Fe2Co3Pt2Ni (Amm2)

The starting structure is that of CoFe (Pm-3m), with 1/2 of the Fe replaced by Pt and 1/4 of the Co replaced by Ni in one ordered arrangement.

The geometry is from PBEsol (VASP, 500 eV cutoff) under symmetry constraints. Single-point runs followed with r2SCAN (VASP) and MS-B86bl (VASP). Values from the machine-learned potential PET-OMat-S follow a separate relaxation.

Computing times, on virtual CPUs of a shared AMD EPYC server
Method | k-points | One run
PBEsol (VASP) | 14×8×8 | not given
r2SCAN (VASP) | 14×8×8 | not given
MS-B86bl (VASP) | 14×8×8 | not given
PET-OMat-S | n/a | under 1 s on 1 CPU
PBEsol+DMFT (w2dynamics) | 12×8×8 | 18 min on 16 CPUs
One run is the wall time to compute the 8-atom cell from scratch, at fixed geometry with those k-points, plus any analysis of its bands, orbitals and charges, which differs between methods. DMFT's k-points and times are for primitive cells, which can have fewer atoms, and one run covers its bands and all the iterations of its loop.

A machine-learned potential finds that this structure, once disturbed, distorts and gains at least 20 meV per atom. MS-B86bl is a meta-GGA “made simple”, meant for molecules on metals. The density of states is a broadened average over interpolated bands, and can be 20% or more from the value at the Fermi level itself. The spins were started parallel, and another order may lie lower.

{"space_group": "Amm2 (No. 38)", "abc_angstrom": [2.801, 5.552, 12.278], "angles": [90, 90, 90], "sites": [["Fe", "4d", 0, 0.2511, 0.0002], ["Co", "2b", 0.5, 0, 0.6098], ["Co", "2b", 0.5, 0, 0.1101], ["Co", "2b", 0.5, 0, 0.3898], ["Ni", "2b", 0.5, 0, 0.8904], ["Pt", "4d", 0, 0.2501, 0.2497]]}

Property | Method and value
Formation energy (eV/atom) | PBEsol gives −0.019, PET-OMat-S gives −0.048
Spin moment per atom (μB) | PBEsol gives 1.51, r2SCAN gives 1.62, MS-B86bl gives 1.59
Volume per atom (Å³) | PBEsol gives 11.94, PET-OMat-S gives 12.43
Bulk modulus (GPa) | PET-OMat-S gives 192
Density of states at E_F (states/eV per atom) | PBEsol gives 0.95, r2SCAN gives 0.66, MS-B86bl gives 0.68

It has no band gap in PBEsol. Dynamical mean-field theory (PBEsol+DMFT in w2dynamics; U = 7.3 eV and J = 0.88 eV on Co d; U = 6.6 eV and J = 0.82 eV on Fe d; U = 8.5 eV and J = 0.93 eV on Ni d) describes the paramagnet at 600 K. Such results depend on U and J. The paramagnet is a bad metal, in which d electrons of Fe scatter too strongly to form quasiparticles, so it has no mass enhancement. It has unscreened d moments of up to 2.4 μB.

At 0 K, PET-OMat-S finds it unstable, with imaginary vibration in a supercell of 16 atoms (down to 88i cm⁻¹).